Relaxed structures: Cu2S

In Cu2S, one S atom in 8 was replaced by P, Cl or As. All runs used one cell of 24 atoms, in which the atoms and the lattice relaxed.

Cu2S (Cmcm), relaxed in r2SCAN (our DFT code):
{"group": "Cmcm", "cell": {"a": 3.917, "b": 6.949, "c": 7.149}, "sites": [["Cu", "4b", 0, 0.5, 0], ["Cu", "4c", 0, 0.0031, 0.25], ["S", "4c", 0, 0.324, 0.75]]}

Cu2S (Cmcm), relaxed in r2SCAN+SOC (our DFT code):
{"group": "Cmcm", "cell": {"a": 3.916, "b": 6.95, "c": 7.148}, "sites": [["Cu", "4b", 0, 0.5, 0], ["Cu", "4c", 0, 0.003, 0.25], ["S", "4c", 0, 0.3239, 0.75]]}

Cu2S (Cmcm), relaxed in LDA (CP2K):
{"group": "Cmcm", "cell": {"a": 3.838, "b": 6.889, "c": 6.879}, "sites": [["Cu", "4b", 0, 0.5, 0], ["Cu", "4c", 0, 0.0124, 0.75], ["S", "4c", 0, 0.3114, 0.25]]}

P substituting for S in Cu2S (Cmcm), 1 in 8, relaxed in r2SCAN (our DFT code):
{"group": "Fmm2", "cell": {"a": 7.739, "b": 14.425, "c": 13.924}, "sites": [["Cu", "4a", 0, 0, 0.3755], ["Cu", "4a", 0, 0, 0.8766], ["Cu", "8b", 0.25, 0.25, 0.1237], ["Cu", "8c", 0, 0.1243, 0.1267], ["Cu", "8c", 0, 0.1251, 0.6226], ["Cu", "8c", 0, 0.2473, 0.8736], ["Cu", "8d", 0.2434, 0, 0.6232], ["Cu", "16e", 0.2438, 0.1228, 0.3784], ["P", "4a", 0, 0, 0.5337], ["S", "4a", 0, 0, 0.0395], ["S", "8b", 0.25, 0.25, 0.4613], ["S", "8c", 0, 0.2499, 0.2119], ["S", "8d", 0.2488, 0, 0.7874]]}

P substituting for S in Cu2S (Cmcm), 1 in 8, relaxed in PBE (our DFT code):
{"group": "Fmm2", "cell": {"a": 7.82, "b": 14.729, "c": 14.044}, "sites": [["Cu", "4a", 0, 0, 0.3716], ["Cu", "4a", 0, 0, 0.8712], ["Cu", "8b", 0.25, 0.25, 0.1285], ["Cu", "8c", 0, 0.1243, 0.6234], ["Cu", "8c", 0, 0.1253, 0.1275], ["Cu", "8c", 0, 0.2479, 0.8786], ["Cu", "8d", 0.2435, 0, 0.1244], ["Cu", "16e", 0.2443, 0.1231, 0.3719], ["P", "4a", 0, 0, 0.2132], ["S", "4a", 0, 0, 0.7077], ["S", "8b", 0.25, 0.25, 0.2915], ["S", "8c", 0, 0.2497, 0.541], ["S", "8d", 0.2489, 0, 0.9595]]}

P substituting for S in Cu2S (Cmcm), 1 in 8, relaxed in r2SCAN+SOC (our DFT code):
{"group": "Fmm2", "cell": {"a": 7.738, "b": 14.423, "c": 13.926}, "sites": [["Cu", "4a", 0, 0, 0.1256], ["Cu", "4a", 0, 0, 0.6266], ["Cu", "8b", 0.25, 0.25, 0.3737], ["Cu", "8c", 0, 0.1243, 0.8767], ["Cu", "8c", 0, 0.1251, 0.3726], ["Cu", "8c", 0, 0.2473, 0.6236], ["Cu", "8d", 0.2434, 0, 0.3733], ["Cu", "16e", 0.2438, 0.1228, 0.1284], ["P", "4a", 0, 0, 0.2837], ["S", "4a", 0, 0, 0.7895], ["S", "8b", 0.25, 0.25, 0.2113], ["S", "8c", 0, 0.2499, 0.9619], ["S", "8d", 0.2488, 0, 0.5374]]}

P substituting for S in Cu2S (Cmcm), 1 in 8, relaxed in LDA (CP2K):
{"group": "Fmm2", "cell": {"a": 7.583, "b": 13.907, "c": 13.848}, "sites": [["Cu", "4a", 0, 0, 0.3805], ["Cu", "4a", 0, 0, 0.8772], ["Cu", "8b", 0.25, 0.25, 0.1223], ["Cu", "8c", 0, 0.1238, 0.6226], ["Cu", "8c", 0, 0.1251, 0.1275], ["Cu", "8c", 0, 0.2463, 0.8724], ["Cu", "8d", 0.2445, 0, 0.1304], ["Cu", "16e", 0.2435, 0.1221, 0.371], ["P", "4a", 0, 0, 0.2229], ["S", "4a", 0, 0, 0.7163], ["S", "8b", 0.25, 0.25, 0.2832], ["S", "8c", 0, 0.2498, 0.0326], ["S", "8d", 0.2478, 0, 0.9685]]}

As substituting for S in Cu2S (Cmcm), 1 in 8, relaxed in r2SCAN (our DFT code):
{"group": "Fmm2", "cell": {"a": 7.759, "b": 14.396, "c": 14.033}, "sites": [["As", "4a", 0, 0, 0.2771], ["Cu", "4a", 0, 0, 0.1127], ["Cu", "4a", 0, 0, 0.6299], ["Cu", "8b", 0.25, 0.25, 0.374], ["Cu", "8c", 0, 0.1245, 0.8771], ["Cu", "8c", 0, 0.1265, 0.3754], ["Cu", "8c", 0, 0.2477, 0.6243], ["Cu", "8d", 0.2462, 0, 0.3755], ["Cu", "16e", 0.244, 0.1228, 0.1282], ["S", "4a", 0, 0, 0.7907], ["S", "8b", 0.25, 0.25, 0.2117], ["S", "8c", 0, 0.2488, 0.9633], ["S", "8d", 0.2428, 0, 0.5369]]}

As substituting for S in Cu2S (Cmcm), 1 in 8, relaxed in PBE (our DFT code):
{"group": "Fmm2", "cell": {"a": 7.843, "b": 14.685, "c": 14.157}, "sites": [["As", "4a", 0, 0, 0.5288], ["Cu", "4a", 0, 0, 0.3636], ["Cu", "4a", 0, 0, 0.8826], ["Cu", "8b", 0.25, 0.25, 0.1222], ["Cu", "8c", 0, 0.1244, 0.1277], ["Cu", "8c", 0, 0.1268, 0.6248], ["Cu", "8c", 0, 0.2483, 0.8724], ["Cu", "8d", 0.2458, 0, 0.6277], ["Cu", "16e", 0.2442, 0.1231, 0.3781], ["S", "4a", 0, 0, 0.0438], ["S", "8b", 0.25, 0.25, 0.4592], ["S", "8c", 0, 0.2489, 0.2108], ["S", "8d", 0.242, 0, 0.7897]]}

As substituting for S in Cu2S (Cmcm), 1 in 8, relaxed in r2SCAN+SOC (our DFT code):
{"group": "Fmm2", "cell": {"a": 7.758, "b": 14.391, "c": 14.036}, "sites": [["As", "4a", 0, 0, 0.527], ["Cu", "4a", 0, 0, 0.3627], ["Cu", "4a", 0, 0, 0.8799], ["Cu", "8b", 0.25, 0.25, 0.124], ["Cu", "8c", 0, 0.1245, 0.1272], ["Cu", "8c", 0, 0.1265, 0.6254], ["Cu", "8c", 0, 0.2477, 0.8743], ["Cu", "8d", 0.2462, 0, 0.6255], ["Cu", "16e", 0.244, 0.1228, 0.3782], ["S", "4a", 0, 0, 0.0407], ["S", "8b", 0.25, 0.25, 0.4617], ["S", "8c", 0, 0.2489, 0.2134], ["S", "8d", 0.2428, 0, 0.7869]]}

As substituting for S in Cu2S (Cmcm), 1 in 8, relaxed in LDA (CP2K):
{"group": "Fmm2", "cell": {"a": 7.618, "b": 13.807, "c": 13.912}, "sites": [["As", "4a", 0, 0, 0.5148], ["Cu", "4a", 0, 0, 0.349], ["Cu", "4a", 0, 0, 0.8777], ["Cu", "8b", 0.25, 0.25, 0.1291], ["Cu", "8c", 0, 0.1237, 0.131], ["Cu", "8c", 0, 0.1257, 0.6227], ["Cu", "8c", 0, 0.2433, 0.8794], ["Cu", "8d", 0.2437, 0, 0.6195], ["Cu", "16e", 0.239, 0.1206, 0.3809], ["S", "4a", 0, 0, 0.0369], ["S", "8b", 0.25, 0.25, 0.4679], ["S", "8c", 0, 0.2487, 0.7196], ["S", "8d", 0.2366, 0, 0.7798]]}
